Crystal record: Ta3Nb3Pt2 (R32)

The starting structure is a calculated one from the Open Quantum Materials Database.

How was it computed?
We optimised the atoms and lattice with plane-wave r2SCAN in our DFT code, keeping the symmetry. We then ran the hybrid HSE06 (our DFT code) on the result. For comparison we relaxed it with PBEsol (our DFT code) and the machine-learned potential PET-OMAD-S.

Computing times, on virtual CPUs of a shared AMD EPYC server
Method | k-points | One run
r2SCAN (our DFT code) | 8×8×8 | 92 s on 1 CPU
r2SCAN (VASP) | 8×8×8 | not given
PBEsol (our DFT code) | 8×8×8 | 63 s on 1 CPU
r2SCAN+SOC (our DFT code) | 8×8×8 | 1.7 min on 2 CPUs
HSE06 (our DFT code) | 8×8×8 | 81 s on 12 CPUs
HSE03 (our DFT code) | 8×8×8 | 83 s on 12 CPUs
PET-OMAD-S | n/a | under 1 s on 1 CPU
One run is the wall time to compute the 8-atom cell from scratch, at fixed geometry with those k-points, plus any analysis of its bands, orbitals and charges, which differs between methods.

HSE06 tends to make a metal's bands too wide and its moments too large, so a GGA is often nearer to measurement. The density of states is a broadened average over interpolated bands, and can be 20% or more from the value at the Fermi level itself.

Where are the atoms?
{"space_group": "R32 (No. 155, hexagonal axes)", "abc_angstrom": [7.304, 7.304, 8.964], "angles": [90, 90, 120], "sites": [["Nb", "9e", 0, 0.2465, 0.5], ["Ta", "9d", 0, 0.7474, 0], ["Pt", "6c", 0, 0, 0.2428]]}

What is known of its stability?
At 0 K, PBEsol finds no imaginary vibration at the zone centre.

What does the calculation predict?
Property | Method and value
Formation energy (eV/atom) | r2SCAN gives −0.461, PBEsol gives −0.427, PET-OMAD-S gives −0.437
Volume per atom (Å³) | r2SCAN gives 17.26, PBEsol gives 16.92, PET-OMAD-S gives 16.90
Bulk modulus (GPa) | PBEsol gives 232, PET-OMAD-S gives 212
Density of states at E_F (states/eV per atom) | r2SCAN gives 1.10, HSE06 gives 0.78, PBEsol gives 1.18
Shear modulus (GPa) | PBEsol gives 97, PET-OMAD-S gives 87
Debye temperature from elasticity (K) | PBEsol gives 332, PET-OMAD-S gives 313
Highest phonon at Γ (cm⁻¹) | PBEsol gives 264, PET-OMAD-S gives 273

It has no band gap in r2SCAN, and the states at the Fermi level are mainly Nb d and Ta d. It has none in HSE06 or HSE03 either.